Relaxed structures: Hf2PtSe3Te3

Sheets with different numbers of layers were taken from layered Hf2PtSe3Te3, stacked as in the bulk. Each sheet stands free in vacuum, and its atoms and in-plane lattice relaxed.

Hf2PtSe3Te3 (Cm), relaxed in rVV10 (our DFT code):
{"group": "Cm", "cell": {"a": 14.606, "b": 3.931, "c": 8.992, "beta": 106.45}, "sites": [["Hf", "2a", 0.0017, 0, 0.0126], ["Hf", "2a", 0.1738, 0.5, 0.357], ["Pt", "2a", 0.3267, 0, 0.6524], ["Se", "2a", 0.0072, 0.5, 0.8028], ["Se", "2a", 0.1393, 0, 0.5321], ["Se", "2a", 0.4784, 0, 0.2058], ["Te", "2a", 0.2036, 0, 0.1215], ["Te", "2a", 0.2947, 0.5, 0.8455], ["Te", "2a", 0.3747, 0.5, 0.4702]]}

A sheet of Hf2PtSe3Te3 (Cm), 1 layer, relaxed in HSE06+D3 (VASP):
9
Lattice="9.874 0.01 0 -0.7521 3.7697 0 0 0 16.4645" pbc="T T F"
Te 2.085 0.416 6.481
Se 8.423 1.68 6.837
Te 5.135 2.984 6.802
Hf 2.705 2.5 8.349
Pt 6.446 1.286 8.391
Hf 8.976 3.751 8.371
Se 4.312 0.86 9.704
Se 0.662 2.092 9.882
Te 6.865 3.329 10.132

A sheet of Hf2PtSe3Te3 (Cm), 1 layer, relaxed in rVV10 (our DFT code):
9
Lattice="10.0685 0.014 0 -0.7654 3.8365 0 0 0 16.4645" pbc="T T F"
Te 2.145 0.428 6.464
Te 5.141 3.02 6.592
Se 8.517 1.699 6.966
Pt 6.367 1.27 8.341
Hf 0.091 0.018 8.383
Hf 2.969 2.587 8.381
Se 4.278 0.854 9.905
Se 0.744 2.143 9.926
Te 6.961 3.383 9.99

A sheet of Hf2PtSe3Te3 (Cm), 1 layer, relaxed in r2SCAN+D3(BJ) (our DFT code):
9
Lattice="9.9572 0.0165 0 -0.7559 3.7892 0 0 0 16.4645" pbc="T T F"
Te 2.099 0.419 6.483
Te 5.161 3 6.774
Se 8.484 1.692 6.864
Pt 6.474 1.292 8.384
Hf 2.756 2.52 8.354
Hf 9.091 3.784 8.373
Se 4.332 0.864 9.725
Se 0.686 2.107 9.879
Te 6.923 3.351 10.112

A sheet of Hf2PtSe3Te3 (Cm), 2 layers, relaxed in HSE06+D3 (VASP):
18
Lattice="9.8638 0.0078 0 -0.7521 3.77 0 0 0 22.8649" pbc="T T F"
Te 2.087 0.416 6.471
Te 5.047 2.967 6.559
Se 8.32 1.66 7.013
Pt 6.196 1.236 8.297
Hf 2.948 2.548 8.326
Hf 0.105 0.021 8.385
Se 4.183 0.835 9.851
Se 0.74 2.108 9.898
Te 6.753 3.307 9.888
Te 8.186 1.633 12.921
Te 2.124 0.424 13.229
Se 4.648 2.887 13.259
Hf 5.934 1.184 14.797
Pt 2.68 2.495 14.821
Hf 8.803 3.716 14.779
Se 0.548 2.069 16.136
Se 6.756 3.308 16.301
Te 3.843 0.767 16.569

A sheet of Hf2PtSe3Te3 (Cm), 2 layers, relaxed in rVV10 (our DFT code):
18
Lattice="10.0516 0.0066 0 -0.767 3.8444 0 0 0 22.8649" pbc="T T F"
Te 2.151 0.429 6.469
Te 5.121 3.02 6.534
Se 8.502 1.696 6.996
Pt 6.316 1.26 8.314
Hf 0.124 0.025 8.386
Hf 3.025 2.602 8.371
Se 4.262 0.85 9.931
Se 0.756 2.15 9.936
Te 6.912 3.378 9.948
Te 8.355 1.667 12.895
Te 2.064 0.412 12.991
Se 4.653 2.927 13.351
Pt 2.504 2.498 14.745
Hf 6.268 1.25 14.795
Hf 9.182 3.831 14.789
Se 0.426 2.084 16.32
Se 6.941 3.383 16.322
Te 3.856 0.769 16.406

A sheet of Hf2PtSe3Te3 (Cm), 2 layers, relaxed in r2SCAN+D3(BJ) (our DFT code):
18
Lattice="9.9416 0.0126 0 -0.7562 3.7906 0 0 0 22.8649" pbc="T T F"
Te 2.086 0.416 6.495
Te 5.067 2.982 6.585
Se 8.384 1.673 7.024
Pt 6.246 1.246 8.316
Hf 0.076 0.015 8.403
Hf 2.939 2.557 8.351
Se 4.212 0.84 9.864
Se 0.735 2.117 9.915
Te 6.804 3.328 9.923
Te 8.269 1.65 12.916
Te 2.135 0.426 13.174
Se 4.686 2.906 13.253
Hf 6.03 1.203 14.775
Pt 2.685 2.506 14.789
Hf 8.921 3.75 14.773
Se 0.552 2.081 16.144
Se 6.835 3.334 16.276
Te 3.887 0.775 16.526
